Relaxed structures: AsP

Films of AsP with (11-20) faces were cut to different thicknesses. Each has the bulk's composition, and bare surfaces. The in-plane lattice was held at the bulk's, and all atoms relaxed.

AsP (R3m), relaxed in PBEsol (VASP):
{"group": "R3m", "cell": {"a": 3.633, "c": 9.641}, "sites": [["As", "3a", 0, 0, 0.2302], ["P", "3a", 0, 0, 0.7698]]}

The (11-20) surface of AsP (R3m), 5.4 Å film, relaxed in PBEsol (VASP):
6
Lattice="5.2843 -0.0074 0 -0.2845 3.8271 0 0 0 16.6292" pbc="T T F"
As 3.737 0.022 6.623
P 1.28 3.702 6.605
As 1.091 1.97 8.315
P 3.876 2.041 8.315
As 3.737 0.022 10.006
P 1.28 3.702 10.024

The (11-20) surface of AsP (R3m), 10.9 Å film, relaxed in PBEsol (VASP):
12
Lattice="5.2843 -0.0074 0 -0.2845 3.8271 0 0 0 22.073" pbc="T T F"
As 3.764 0.036 6.384
P 1.184 3.818 6.744
P 3.932 1.88 7.903
As 1.024 1.965 8.226
As 3.856 0.022 10.075
P 1.238 3.738 10.442
P 4.023 1.82 11.631
As 1.072 1.94 11.998
As 3.808 0.048 13.847
P 1.148 3.797 14.17
P 3.968 1.9 15.329
As 0.98 1.953 15.688

The (11-20) surface of AsP (R3m), 16.3 Å film, relaxed in PBEsol (VASP):
18
Lattice="5.2843 -0.0074 0 -0.2845 3.8271 0 0 0 27.5167" pbc="T T F"
As 3.761 0.004 6.62
P 1.193 3.708 6.564
As 1.067 1.895 8.117
P 3.94 1.814 8.168
As 3.793 0.168 10.186
P 1.2 3.734 10.152
P 3.954 1.871 11.915
As 1.079 2.023 11.894
As 3.815 0.197 13.758
P 1.21 3.747 13.758
P 3.954 1.871 15.602
As 1.079 2.023 15.623
As 3.793 0.168 17.33
P 1.2 3.734 17.365
P 3.94 1.814 19.349
As 1.067 1.895 19.4
As 3.761 0.004 20.897
P 1.193 3.708 20.953

The (11-20) surface of AsP (R3m), 21.8 Å film, relaxed in PBEsol (VASP):
24
Lattice="5.2843 -0.0074 0 -0.2845 3.8271 0 0 0 32.9605" pbc="T T F"
P 1.184 3.651 6.524
As 3.468 3.781 6.639
As 1.068 1.874 8.1
P 3.935 1.758 8.187
P 1.184 3.692 10.103
As 3.792 0.169 10.194
P 3.951 1.836 11.932
As 1.068 2.065 11.879
P 1.186 3.747 13.735
As 3.84 0.208 13.788
As 1.072 2.118 15.546
P 3.967 1.848 15.585
As 3.856 0.201 17.415
P 1.183 3.765 17.376
P 3.97 1.829 19.225
As 1.056 2.125 19.173
P 1.167 3.754 21.028
As 3.852 0.148 21.081
As 1.008 2.086 22.766
P 3.968 1.774 22.857
P 1.151 3.675 24.774
As 3.568 3.783 24.86
As 0.968 1.871 26.322
P 3.968 1.734 26.436
